Relaxed structures: SnGe2Se3

Biaxial strain was applied to SnGe2Se3 in the (001) plane. Positive strain is tensile. Indices refer to the conventional cell of the ordered crystal (Cm). The atoms and the rest of the lattice relaxed, so that the only stress is the imposed one.

SnGe2Se3 (Cm), -1.6% biaxial strain in the (001) plane, relaxed in PBE (GPAW):
{"group": "Cm", "cell": {"a": 17.765, "b": 4.001, "c": 4.314, "beta": 100.86}, "sites": [["Ge", "2a", 0.167, 0.5, 0.6381], ["Ge", "2a", 0.3293, 0, 0.3103], ["Se", "2a", 0.0124, 0.5, 0.5444], ["Se", "2a", 0.1781, 0, 0.2372], ["Se", "2a", 0.3349, 0.5, 0.9091], ["Sn", "2a", 0.4993, 0.5, 0.0079]]}

SnGe2Se3 (Cm), -0.8% biaxial strain in the (001) plane, relaxed in PBE (GPAW):
{"group": "Cm", "cell": {"a": 17.91, "b": 4.034, "c": 4.28, "beta": 101.1}, "sites": [["Ge", "2a", 0.1719, 0.5, 0.6889], ["Ge", "2a", 0.3329, 0, 0.3617], ["Se", "2a", 0.165, 0, 0.0904], ["Se", "2a", 0.3218, 0.5, 0.7657], ["Se", "2a", 0.4862, 0, 0.4562], ["Sn", "2a", 0.0012, 0, 0.99]]}

SnGe2Se3 (Cm), +0.8% biaxial strain in the (001) plane, relaxed in PBE (GPAW):
{"group": "Cm", "cell": {"a": 18.198, "b": 4.099, "c": 4.203, "beta": 101.15}, "sites": [["Ge", "2a", 0.1671, 0.5, 0.6389], ["Ge", "2a", 0.325, 0, 0.3155], ["Se", "2a", 0.0177, 0.5, 0.5405], ["Se", "2a", 0.1788, 0, 0.227], ["Se", "2a", 0.3356, 0.5, 0.9099], ["Sn", "2a", 0.4967, 0.5, 0.0152]]}

SnGe2Se3 (Cm), +1.6% biaxial strain in the (001) plane, relaxed in PBE (GPAW):
{"group": "Cm", "cell": {"a": 18.343, "b": 4.131, "c": 4.174, "beta": 101.46}, "sites": [["Ge", "2a", 0.1761, 0.5, 0.6811], ["Ge", "2a", 0.3328, 0, 0.3621], ["Se", "2a", 0.1642, 0, 0.0874], ["Se", "2a", 0.3209, 0.5, 0.7762], ["Se", "2a", 0.4808, 0, 0.4633], ["Sn", "2a", 0.0042, 0, 0.9829]]}

SnGe2Se3 (Cm), +1.6% biaxial strain in the (001) plane, other dimensions held, relaxed in PBE (GPAW):
{"group": "Cm", "cell": {"a": 18.343, "b": 4.131, "c": 4.237, "beta": 101.06}, "sites": [["Ge", "2a", 0.1757, 0.5, 0.684], ["Ge", "2a", 0.3336, 0, 0.3679], ["Se", "2a", 0.1638, 0, 0.0817], ["Se", "2a", 0.3208, 0.5, 0.7726], ["Se", "2a", 0.4812, 0, 0.4638], ["Sn", "2a", 0.0039, 0, 0.983]]}
